Orthorhombic Ti5TaFe6 from first principles

Ti5TaFe6 was modelled from Ti5VFe6 (Immm) by replacing V by Ta.

We optimised the atoms and lattice with plane-wave PBEsol in VASP, keeping the symmetry. We then ran r2SCAN (VASP) and v2-sregTM (VASP) on the result. For comparison we relaxed it with the machine-learned potential SevenNet-l3i5.

Computing times, on virtual CPUs of a shared Intel Xeon server
Method | k-points | One run
PBEsol (VASP) | 8×8×8 | 7.7 min on 16 CPUs
r2SCAN (VASP) | 8×8×8 | 17 min on 16 CPUs
v2-sregTM (VASP) | 8×8×8 | 11 min on 16 CPUs
SevenNet-l3i5 | n/a | 1.4 s on 1 CPU
One run is the wall time to compute the 12-atom cell from scratch, at fixed geometry with those k-points, plus any analysis of its bands, orbitals and charges, which differs between methods.

v2-sregTM is a simplified and regularised form of Tao and Mo's meta-GGA. The density of states is a broadened average over interpolated bands, and can be 20% or more from the value at the Fermi level itself. The spins were started parallel, and another order may lie lower.

The crystal is orthorhombic (Immm). Its primitive cell in extended XYZ format, in Å:
12
Lattice="-4.1465 0 0 0 5.867 0 2.0733 -2.9335 -6.2247" pbc="T T T"
Ti 0 0 0
Ti -2.073 2.933 -2.103
Ti 0 0 -4.122
Ti 0 2.933 -4.148
Ti -2.073 0 -2.076
Ta 0 2.933 0
Fe -2.073 4.412 0
Fe -2.073 1.455 0
Fe -2.073 -1.472 -4.141
Fe 0 4.406 -2.084
Fe -2.073 1.472 -4.141
Fe 0 1.461 -2.084

Formation energy (eV/atom): PBEsol gives −0.430, SevenNet-l3i5 gives −0.434
Spin moment per atom (μB): PBEsol gives 0.02, r2SCAN gives 0.07, v2-sregTM gives 0.02
Volume per atom (Å³): PBEsol gives 12.62, SevenNet-l3i5 gives 13.15
Bulk modulus (GPa): SevenNet-l3i5 gives 198
Density of states within 0.4 eV of E_F (states/eV per atom): PBEsol gives 0.77, r2SCAN gives 0.50, v2-sregTM gives 0.64

It has no band gap in PBEsol, and the states at the Fermi level are mainly Fe d.

At 0 K, SevenNet-l3i5 finds no imaginary vibration in a supercell of 48 atoms.